Relaxed structures: Rb3GaF6

In Rb3GaF6, one Ga atom in 4 was replaced by Si, Co or Cd. All runs used one cell of 40 atoms, in which the atoms and the lattice relaxed.

Rb3GaF6 (P-1), relaxed in r2SCAN:
{"group": "P-1", "cell": {"a": 6.235, "b": 6.243, "c": 6.412, "alpha": 61.67, "beta": 61.53, "gamma": 60.11}, "sites": [["F", "2i", 0.2495, 0.7681, 0.6462], ["F", "2i", 0.2572, 0.3256, 0.6656], ["F", "2i", 0.3743, 0.6835, 0.221], ["Ga", "1h", 0.5, 0.5, 0.5], ["Rb", "1a", 0, 0, 0], ["Rb", "2i", 0.25, 0.2472, 0.2634]]}

Rb3GaF6 (P-1), relaxed in HSE06:
{"group": "P-1", "cell": {"a": 6.298, "b": 6.325, "c": 6.461, "alpha": 61.4, "beta": 61.2, "gamma": 60.15}, "sites": [["F", "2i", 0.2514, 0.766, 0.645], ["F", "2i", 0.2557, 0.3298, 0.6634], ["F", "2i", 0.3786, 0.6837, 0.2199], ["Ga", "1h", 0.5, 0.5, 0.5], ["Rb", "1a", 0, 0, 0], ["Rb", "2i", 0.2473, 0.2484, 0.2657]]}

Si substituting for Ga in Rb3GaF6 (P-1), 1 in 4, relaxed in r2SCAN:
40
Lattice="-6.4212 -3.6885 -5.3483 -0.0497 7.4203 -5.2163 9.4009 -5.4634 0.1095" pbc="T T T"
Rb -3.243 1.538 -9.247
F -1.388 -0.823 -9.11
F -0.173 1.584 -9.065
F -6.374 1.619 -9.001
F 1.309 -0.668 -8.903
Ga -0.147 0.047 -7.911
F 4.369 0.17 -7.903
F -3.457 4.019 -7.19
Rb -3.225 -1.727 -7.04
F -1.635 0.73 -6.954
F -0.142 -1.522 -6.799
F 1.555 -4.681 -6.744
F 4.273 -4.732 -6.661
F 1.061 0.923 -6.715
Rb 2.747 -1.972 -6.542
F 6.053 0.848 -6.314
Rb 0.14 3.708 -6.291
Rb 3.398 1.666 -5.573
Rb 6.116 -3.558 -5.142
Rb -5.887 -3.494 -5.097
Rb -0.471 -3.402 -4.915
F -3.264 -2.647 -4.248
Rb 2.713 -5.408 -4.142
F 2.076 -2.718 -3.91
Rb 0.117 0.256 -3.905
F -1.306 2.967 -3.795
F 3.081 -0.206 -3.677
F 1.396 2.931 -3.716
Rb 6.315 0.091 -3.517
F 6.242 -5.821 -3.375
F 4.727 -2.323 -3.274
F -1.575 -1.984 -2.671
Si -3.266 -1.875 -2.721
Ga 3.069 -1.767 -2.552
Ga -0.011 3.702 -2.607
F 1.408 -1.206 -1.814
F -0.077 2.097 -1.557
F 3.041 -3.317 -1.416
Rb 6.367 -3.462 -1.157
F 4.027 -0.796 -1.196

Si substituting for Ga in Rb3GaF6 (P-1), 1 in 4, relaxed in PBEsol:
40
Lattice="-6.4264 -3.6981 -5.3403 -0.043 7.4046 -5.1923 9.4123 -5.4566 0.0903" pbc="T T T"
Rb -3.224 1.492 -9.244
F -1.373 -0.862 -9.125
F -0.181 1.572 -9.068
F -6.319 1.637 -8.951
F 1.343 -0.669 -8.879
Ga -6.437 -0.006 -7.93
Ga -0.146 0.029 -7.899
F 4.377 0.191 -7.907
F -3.489 3.989 -7.178
Rb -3.195 -1.748 -7.051
F -1.676 0.685 -6.964
F 1.527 -4.686 -6.753
F -0.133 -1.558 -6.79
F 1.034 0.933 -6.675
F 4.253 -4.791 -6.574
Rb 2.734 -2.013 -6.545
F 6.067 0.821 -6.284
Rb 0.19 3.718 -6.243
Rb 3.411 1.636 -5.583
Rb 6.135 -3.572 -5.153
Rb -5.885 -3.484 -5.089
Rb -0.484 -3.397 -4.896
F -3.267 -2.629 -4.26
Rb 2.677 -5.409 -4.168
F 2.08 -2.727 -3.915
Rb 0.147 0.27 -3.868
F -1.29 3.005 -3.854
F 3.082 -0.194 -3.677
F 1.431 2.919 -3.685
Rb 6.333 0.077 -3.514
F 6.285 -5.8 -3.365
F 4.753 -2.321 -3.295
Si 6.142 -7.333 -2.624
F -1.573 -2.017 -2.649
Ga 3.086 -1.769 -2.554
F 1.419 -1.206 -1.792
F 9.265 -3.41 -1.485
F 3.065 -3.33 -1.412
Rb 6.363 -3.442 -1.168
F 4.058 -0.797 -1.193

Co substituting for Ga in Rb3GaF6 (P-1), 1 in 4, spin-polarized, relaxed in r2SCAN:
{"group": "P-1", "cell": {"a": 8.954, "b": 9.063, "c": 10.793, "alpha": 66.13, "beta": 66.17, "gamma": 87.83}, "sites": [["Co", "1d", 0.5, 0, 0], ["F", "2i", 0.0235, 0.1976, 0.5497], ["F", "2i", 0.0412, 0.5951, 0.7949], ["F", "2i", 0.0421, 0.2953, 0.9928], ["F", "2i", 0.2013, 0.1532, 0.7081], ["F", "2i", 0.2097, 0.455, 0.5073], ["F", "2i", 0.228, 0.5567, 0.9448], ["F", "2i", 0.2746, 0.9461, 0.0452], ["F", "2i", 0.2898, 0.0442, 0.495], ["F", "2i", 0.3, 0.346, 0.2938], ["F", "2i", 0.4399, 0.9003, 0.211], ["F", "2i", 0.4557, 0.2088, 0.0071], ["F", "2i", 0.4763, 0.3017, 0.453], ["Ga", "1c", 0, 0.5, 0], ["Ga", "2i", 0.2501, 0.2497, 0.5011], ["Rb", "1a", 0, 0, 0], ["Rb", "1e", 0.5, 0.5, 0], ["Rb", "2i", 0.1172, 0.6212, 0.2563], ["Rb", "2i", 0.1361, 0.1286, 0.2449], ["Rb", "2i", 0.2466, 0.748, 0.5053], ["Rb", "2i", 0.3678, 0.3708, 0.7551], ["Rb", "2i", 0.3887, 0.8814, 0.7449]]}

Co substituting for Ga in Rb3GaF6 (P-1), 1 in 4, spin-polarized, relaxed in PBEsol:
{"group": "P-1", "cell": {"a": 8.954, "b": 9.036, "c": 10.829, "alpha": 65.88, "beta": 66.0, "gamma": 87.58}, "sites": [["Co", "1d", 0.5, 0, 0], ["F", "2i", 0.0224, 0.1932, 0.5521], ["F", "2i", 0.0426, 0.5942, 0.7937], ["F", "2i", 0.0446, 0.293, 0.995], ["F", "2i", 0.2025, 0.1545, 0.7088], ["F", "2i", 0.2059, 0.457, 0.5055], ["F", "2i", 0.2287, 0.5589, 0.9447], ["F", "2i", 0.2729, 0.9434, 0.049], ["F", "2i", 0.2939, 0.0423, 0.4968], ["F", "2i", 0.299, 0.3447, 0.2932], ["F", "2i", 0.4432, 0.9027, 0.2107], ["F", "2i", 0.4544, 0.211, 0.0046], ["F", "2i", 0.4776, 0.3062, 0.4507], ["Ga", "1c", 0, 0.5, 0], ["Ga", "2i", 0.2502, 0.2496, 0.5012], ["Rb", "1a", 0, 0, 0], ["Rb", "1e", 0.5, 0.5, 0], ["Rb", "2i", 0.1155, 0.6194, 0.2583], ["Rb", "2i", 0.1384, 0.1307, 0.2417], ["Rb", "2i", 0.2471, 0.7486, 0.5042], ["Rb", "2i", 0.3661, 0.369, 0.7578], ["Rb", "2i", 0.3893, 0.8819, 0.743]]}

Cd substituting for Ga in Rb3GaF6 (P-1), 1 in 4, spin-polarized, relaxed in r2SCAN:
{"group": "P-1", "cell": {"a": 9.004, "b": 9.11, "c": 10.844, "alpha": 113.81, "beta": 113.36, "gamma": 90.78}, "sites": [["Cd", "1d", 0.5, 0, 0], ["F", "2i", 0.0369, 0.7104, 0.0086], ["F", "2i", 0.0484, 0.2719, 0.5133], ["F", "2i", 0.1032, 0.5988, 0.2165], ["F", "2i", 0.1508, 0.1943, 0.2958], ["F", "2i", 0.2077, 0.4702, 0.0027], ["F", "2i", 0.2249, 0.0294, 0.4653], ["F", "2i", 0.2434, 0.9459, 0.8332], ["F", "2i", 0.2843, 0.4813, 0.5404], ["F", "2i", 0.3579, 0.315, 0.71], ["F", "2i", 0.4207, 0.1, 0.172], ["F", "2i", 0.4362, 0.7711, 0.9885], ["F", "2i", 0.4658, 0.2478, 0.504], ["Ga", "1c", 0, 0.5, 0], ["Ga", "2i", 0.2537, 0.2549, 0.5024], ["Rb", "1a", 0, 0, 0], ["Rb", "1e", 0.5, 0.5, 0], ["Rb", "2i", 0.0958, 0.1586, 0.736], ["Rb", "2i", 0.1028, 0.6122, 0.7396], ["Rb", "2i", 0.2779, 0.7918, 0.5656], ["Rb", "2i", 0.3607, 0.4134, 0.2763], ["Rb", "2i", 0.3627, 0.8542, 0.2558]]}

Cd substituting for Ga in Rb3GaF6 (P-1), 1 in 4, spin-polarized, relaxed in PBEsol:
{"group": "P-1", "cell": {"a": 9.017, "b": 9.061, "c": 10.861, "alpha": 113.79, "beta": 113.54, "gamma": 90.43}, "sites": [["Cd", "1d", 0.5, 0, 0], ["F", "2i", 0.0466, 0.7119, 0.0104], ["F", "2i", 0.0498, 0.2826, 0.5156], ["F", "2i", 0.1006, 0.5971, 0.2168], ["F", "2i", 0.1512, 0.1956, 0.2955], ["F", "2i", 0.2082, 0.4606, 0.0048], ["F", "2i", 0.2151, 0.0269, 0.4635], ["F", "2i", 0.2465, 0.9496, 0.831], ["F", "2i", 0.2946, 0.4821, 0.5423], ["F", "2i", 0.3591, 0.3115, 0.7111], ["F", "2i", 0.4218, 0.1033, 0.1727], ["F", "2i", 0.43, 0.7703, 0.9869], ["F", "2i", 0.4664, 0.2359, 0.5038], ["Ga", "1c", 0, 0.5, 0], ["Ga", "2i", 0.2545, 0.2543, 0.5031], ["Rb", "1a", 0, 0, 0], ["Rb", "1e", 0.5, 0.5, 0], ["Rb", "2i", 0.0984, 0.1629, 0.7351], ["Rb", "2i", 0.104, 0.6169, 0.7416], ["Rb", "2i", 0.2769, 0.79, 0.5642], ["Rb", "2i", 0.3592, 0.4143, 0.2772], ["Rb", "2i", 0.3624, 0.8601, 0.2573]]}

Cd substituting for Ga in Rb3GaF6 (P-1), 1 in 4, spin-polarized, relaxed in HSE06:
{"group": "P-1", "cell": {"a": 9.118, "b": 9.141, "c": 10.956, "alpha": 113.93, "beta": 112.98, "gamma": 90.54}, "sites": [["Cd", "1d", 0.5, 0, 0], ["F", "2i", 0.0453, 0.7115, 0.0135], ["F", "2i", 0.0566, 0.2836, 0.5179], ["F", "2i", 0.0976, 0.5931, 0.2131], ["F", "2i", 0.1591, 0.196, 0.2994], ["F", "2i", 0.2058, 0.4637, 0.004], ["F", "2i", 0.2181, 0.0304, 0.4651], ["F", "2i", 0.2416, 0.947, 0.8302], ["F", "2i", 0.2973, 0.4803, 0.5429], ["F", "2i", 0.3608, 0.3134, 0.7097], ["F", "2i", 0.4295, 0.1038, 0.1702], ["F", "2i", 0.4364, 0.7776, 0.9903], ["F", "2i", 0.4662, 0.2359, 0.5033], ["Ga", "1c", 0, 0.5, 0], ["Ga", "2i", 0.2576, 0.2552, 0.5043], ["Rb", "1a", 0, 0, 0], ["Rb", "1e", 0.5, 0.5, 0], ["Rb", "2i", 0.0982, 0.16, 0.7362], ["Rb", "2i", 0.1025, 0.6208, 0.742], ["Rb", "2i", 0.2719, 0.7902, 0.5643], ["Rb", "2i", 0.3604, 0.4165, 0.2773], ["Rb", "2i", 0.3614, 0.8616, 0.2596]]}
